Relaxed structures: Ga6NP2As3

One point defect at a time was put into Ga6NP2As3: Ga vacancy (site 2 of 6); P-on-As antisite (site 1 of 3). The perfect cell has 36 atoms. Its lattice was held, and the atoms relaxed.

Ga6NP2As3 (Cm), relaxed in LDA:
{"group": "Cm", "cell": {"a": 14.036, "b": 3.774, "c": 8.98, "beta": 105.97}, "sites": [["As", "2a", 0.1031, 0, 0.5811], ["As", "2a", 0.1586, 0, 0.164], ["As", "2a", 0.4264, 0, 0.2309], ["Ga", "2a", 0.0543, 0.5, 0.1057], ["Ga", "2a", 0.1287, 0.5, 0.7519], ["Ga", "2a", 0.2261, 0, 0.4401], ["Ga", "2a", 0.2775, 0, 0.0133], ["Ga", "2a", 0.3742, 0.5, 0.7942], ["Ga", "2a", 0.4408, 0.5, 0.3996], ["N", "2a", 0.2645, 0.5, 0.8974], ["P", "2a", 0.3182, 0.5, 0.5244], ["P", "2a", 0.4795, 0, 0.8453]]}

Ga6NP2As3 (Cm), relaxed in r2SCAN+D3(BJ):
{"group": "Cm", "cell": {"a": 14.136, "b": 3.801, "c": 9.042, "beta": 105.98}, "sites": [["As", "2a", 0.1031, 0, 0.5812], ["As", "2a", 0.1583, 0, 0.1646], ["As", "2a", 0.4267, 0, 0.2308], ["Ga", "2a", 0.0542, 0.5, 0.1054], ["Ga", "2a", 0.1285, 0.5, 0.7514], ["Ga", "2a", 0.226, 0, 0.4407], ["Ga", "2a", 0.2774, 0, 0.0145], ["Ga", "2a", 0.3744, 0.5, 0.7937], ["Ga", "2a", 0.441, 0.5, 0.3992], ["N", "2a", 0.2645, 0.5, 0.8973], ["P", "2a", 0.3184, 0.5, 0.5237], ["P", "2a", 0.4795, 0, 0.8455]]}

A neutral Ga vacancy (site 2 of 6) in Ga6NP2As3 (Cm), 36-atom cell, relaxed in r2SCAN:
35
Lattice="-2.4957 0 8.7363 7.0987 -5.7292 -0.0027 7.0987 5.7292 -0.0027" pbc="T T T"
Ga 10.948 -1.743 0.106
Ga 3.923 0 0.075
Ga 10.948 1.743 0.106
Ga 7.59 -3.857 0.863
Ga 7.617 0 0.931
Ga 7.59 3.857 0.863
As 1.86 0 1.425
As 8.914 -1.926 1.491
As 8.914 1.926 1.491
As 5.469 -3.844 1.973
As 5.471 0 1.995
As 5.469 3.844 1.973
Ga 5.28 -1.927 3.448
Ga 5.28 1.927 3.448
Ga 12.354 0 3.481
Ga 2.114 0 3.844
Ga 9.269 -1.836 3.928
Ga 9.269 1.836 3.928
P 3.231 -1.914 4.556
P 3.231 1.914 4.556
P 10.443 0 4.774
As 7.12 -1.877 5.046
As 7.12 1.877 5.046
As 0.028 0 5.062
Ga 7.082 -3.782 6.565
Ga 6.955 0 6.589
Ga 7.082 3.782 6.565
Ga 3.322 -1.949 6.918
Ga 3.322 1.949 6.918
P 4.805 -3.792 7.327
P 4.805 3.792 7.327
P 4.659 0 7.402
N 1.533 -1.917 7.816
N 1.533 1.917 7.816
N 8.271 0 7.963

A neutral Ga vacancy (site 2 of 6) in Ga6NP2As3 (Cm), 36-atom cell, relaxed in LDA:
35
Lattice="-2.4678 0 8.6345 7.018 -5.6617 -0.003 7.018 5.6617 -0.003" pbc="T T T"
Ga 10.835 -1.75 0.066
Ga 3.887 0 0.059
Ga 10.835 1.75 0.066
Ga 7.495 -3.812 0.841
Ga 7.495 3.812 0.841
Ga 7.544 0 0.922
As 1.848 0 1.396
As 8.831 -1.91 1.47
As 8.831 1.91 1.47
As 5.393 -3.813 1.949
As 5.393 3.813 1.949
As 5.411 0 1.966
Ga 5.217 -1.911 3.409
Ga 5.217 1.911 3.409
Ga 12.191 0 3.478
Ga 2.1 0 3.788
Ga 9.185 -1.788 3.885
Ga 9.185 1.788 3.885
P 3.193 -1.897 4.509
P 3.193 1.897 4.509
P 10.346 0 4.844
As 7.043 -1.853 4.977
As 0.043 0 5.001
As 7.043 1.853 4.977
Ga 6.989 -3.735 6.497
Ga 6.856 0 6.513
Ga 6.989 3.735 6.497
Ga 3.293 -1.946 6.847
Ga 3.293 1.946 6.847
P 4.716 -3.824 7.21
P 4.716 3.824 7.21
P 4.591 0 7.316
N 1.514 -1.922 7.73
N 1.514 1.922 7.73
N 8.168 0 7.867

A neutral Ga vacancy (site 2 of 6) in Ga6NP2As3 (Cm), 36-atom cell, relaxed in r2SCAN+D3(BJ):
35
Lattice="-2.4851 0 8.6938 7.068 -5.7016 -0.0028 7.068 5.7016 -0.0028" pbc="T T T"
Ga 10.908 -1.745 0.093
Ga 3.908 0 0.073
Ga 10.908 1.745 0.093
Ga 7.554 -3.839 0.856
Ga 7.589 0 0.928
Ga 7.554 3.839 0.856
As 1.854 0 1.414
As 8.883 -1.919 1.483
As 8.883 1.919 1.483
As 5.441 -3.829 1.964
As 5.449 0 1.984
As 5.441 3.829 1.964
Ga 5.256 -1.919 3.431
Ga 5.256 1.919 3.431
Ga 12.294 0 3.476
Ga 2.107 0 3.82
Ga 9.233 -1.821 3.911
Ga 9.233 1.821 3.911
P 3.217 -1.905 4.535
P 3.217 1.905 4.535
P 10.403 0 4.791
As 7.088 -1.869 5.019
As 0.033 0 5.036
As 7.088 1.869 5.019
Ga 7.043 -3.765 6.535
Ga 7.043 3.765 6.535
Ga 6.922 0 6.556
Ga 3.31 -1.945 6.887
Ga 3.31 1.945 6.887
P 4.768 -3.801 7.28
P 4.768 3.801 7.28
P 4.637 0 7.365
N 1.525 -1.916 7.782
N 1.525 1.916 7.782
N 8.249 0 7.915

A neutral P-on-As antisite (site 1 of 3) in Ga6NP2As3 (Cm), 36-atom cell, relaxed in r2SCAN:
36
Lattice="-2.4957 0 8.7363 7.0987 -5.7292 -0.0027 7.0987 5.7292 -0.0027" pbc="T T T"
Ga 3.902 -0.003 0.135
Ga 11 1.913 0.133
Ga 10.953 -1.91 0.157
Ga 7.642 -3.771 0.924
Ga 7.642 -0.048 0.924
Ga 7.594 3.819 0.917
P 8.928 -1.91 1.435
As 1.828 0.007 1.44
As 8.927 1.903 1.437
As 5.503 -3.813 2.009
As 5.503 -0.007 2.009
As 5.47 3.819 2.018
Ga 5.263 -1.91 3.484
Ga 12.367 0.007 3.481
Ga 5.269 1.903 3.484
Ga 9.208 -1.91 3.787
Ga 9.21 1.91 3.848
Ga 2.112 0 3.851
P 3.213 -1.91 4.573
P 10.309 -0.006 4.562
P 3.21 1.916 4.565
As 7.123 -1.91 5.056
As 0.015 -0.001 5.078
As 7.113 1.911 5.076
Ga 7.05 -3.815 6.553
Ga 7.05 -0.004 6.553
Ga 7.051 3.819 6.561
Ga 3.334 -1.91 6.932
Ga 10.423 -0.007 6.935
Ga 3.324 1.917 6.938
P 4.698 -3.816 7.393
P 4.699 -0.003 7.393
P 4.696 3.819 7.387
N 1.515 -1.91 7.836
N 8.601 -0.008 7.841
N 1.503 1.918 7.844

A neutral P-on-As antisite (site 1 of 3) in Ga6NP2As3 (Cm), 36-atom cell, relaxed in LDA:
36
Lattice="-2.4678 0 8.6345 7.018 -5.6617 -0.003 7.018 5.6617 -0.003" pbc="T T T"
Ga 10.834 -1.887 0.142
Ga 3.864 -0.002 0.12
Ga 10.882 1.89 0.117
Ga 7.557 -3.726 0.916
Ga 7.557 -0.048 0.916
Ga 7.507 3.774 0.91
P 8.836 -1.887 1.411
As 1.816 0.007 1.416
As 8.834 1.88 1.413
As 5.437 -3.768 1.985
As 5.437 -0.006 1.985
As 5.402 3.774 1.995
Ga 5.198 -1.887 3.447
Ga 12.222 0.007 3.445
Ga 5.204 1.88 3.448
Ga 9.105 -1.887 3.734
Ga 2.089 0 3.799
Ga 9.107 1.887 3.796
P 3.172 -1.887 4.526
P 10.187 -0.007 4.516
P 3.169 1.894 4.519
As 7.044 -1.887 4.994
As 0.015 -0.001 5.019
As 7.033 1.888 5.016
Ga 6.968 -3.77 6.481
Ga 6.968 -0.005 6.481
Ga 6.968 3.774 6.491
Ga 3.292 -1.887 6.856
Ga 10.3 -0.008 6.859
Ga 3.282 1.895 6.862
P 4.645 -3.772 7.302
P 4.645 -0.003 7.302
P 4.644 3.774 7.296
N 1.498 -1.887 7.749
N 8.503 -0.009 7.754
N 1.485 1.896 7.757

A neutral P-on-As antisite (site 1 of 3) in Ga6NP2As3 (Cm), 36-atom cell, relaxed in r2SCAN+D3(BJ):
36
Lattice="-2.4851 0 8.6938 7.068 -5.7016 -0.0028 7.068 5.7016 -0.0028" pbc="T T T"
Ga 3.887 -0.003 0.131
Ga 10.955 1.903 0.128
Ga 10.908 -1.901 0.153
Ga 7.609 -3.753 0.921
Ga 7.609 -0.048 0.921
Ga 7.562 3.801 0.914
P 8.894 -1.901 1.426
As 1.824 0.007 1.431
As 8.892 1.893 1.428
As 5.478 -3.795 1.999
As 5.478 -0.006 1.999
As 5.445 3.801 2.008
Ga 5.239 -1.901 3.468
Ga 12.313 0.007 3.465
Ga 5.245 1.893 3.468
Ga 9.167 -1.901 3.766
Ga 2.101 0 3.83
Ga 9.169 1.9 3.827
P 10.264 -0.007 4.542
P 3.196 1.907 4.544
P 3.199 -1.901 4.552
As 7.092 -1.901 5.031
As 0.014 -0.001 5.054
As 7.082 1.901 5.051
Ga 7.016 -3.797 6.523
Ga 7.016 -0.004 6.523
Ga 7.016 3.801 6.532
Ga 3.32 -1.901 6.899
Ga 10.378 -0.007 6.902
Ga 3.31 1.908 6.905
P 4.676 3.801 7.348
P 4.679 -3.798 7.354
P 4.679 -0.003 7.354
N 1.509 -1.901 7.801
N 8.564 -0.008 7.806
N 1.496 1.909 7.809
